Computed properties of Ti2Co3NiGe4 (C222)

Ti2Co3NiGe4 was derived from Hf2Co3NiSi4 (C222; itself made from Co2HfSi2 by substitution) by replacing Hf by Ti, then replacing Si by Ge.

The geometry is from r2SCAN (our DFT code, 500 eV cutoff) under symmetry constraints. Values from the hybrid HSE06 (our DFT code) and PBEsol (our DFT code) follow a separate relaxation.

Computing times, on virtual CPUs of a shared AMD EPYC server
Method | k-points | One run
r2SCAN (our DFT code) | 7×7×6 | 2.2 min on 1 CPU
r2SCAN (VASP) | 7×7×6 | not given
PBEsol (our DFT code) | 7×7×6 | 87 s on 1 CPU
r2SCAN+rVV10 (our DFT code) | 7×7×6 | 79 s on 1 CPU
HSE06 (our DFT code) | 7×7×6 | 1.7 min on 8 CPUs
One run is the wall time to compute the 10-atom cell from scratch, at fixed geometry with those k-points, plus any analysis of its bands, orbitals and charges, which differs between methods.

The properties listed below are for a state with no moment on Co or Ni. HSE06 tends to make a metal's bands too wide and its moments too large, so a GGA is often nearer to measurement. The density of states is a broadened average over interpolated bands, and can be 20% or more from the value at the Fermi level itself.

The crystal is orthorhombic (C222). Its primitive cell in JSON:
{"lattice_angstrom": [[2.6028, -5.0633, 0.0], [2.6028, 5.0633, 0.0], [0.0, 0.0, 5.2039]], "species": ["Ge", "Ge", "Ge", "Ge", "Co", "Co", "Co", "Ni", "Ti", "Ti"], "fractional": [[0.3802, 0.1146, 0.7484], [0.6198, 0.8854, 0.7484], [0.8854, 0.6198, 0.2516], [0.1146, 0.3802, 0.2516], [0.5, 0.5, 0.5], [0.0, 0.0, 0.5], [0.0, 0.0, 0.0], [0.5, 0.5, 0.0], [0.0, 0.5, 0.7451], [0.5, 0.0, 0.2549]]}

Property | Method and value
Formation energy (eV/atom) | r2SCAN gives −0.240, HSE06 gives −0.152, PBEsol gives −0.366
Volume per atom (Å³) | r2SCAN gives 13.72, HSE06 gives 13.55, PBEsol gives 13.56
Density of states within 0.4 eV of E_F (states/eV per atom) | r2SCAN gives 0.74, HSE06 gives 0.44, PBEsol gives 0.83

It has no band gap in r2SCAN, and the states at the Fermi level are mainly Ti d and Co d. It has none in HSE06 either.

At 0 K, the machine-learned potential PET-OMat-S finds no imaginary vibration in a supercell of 80 atoms.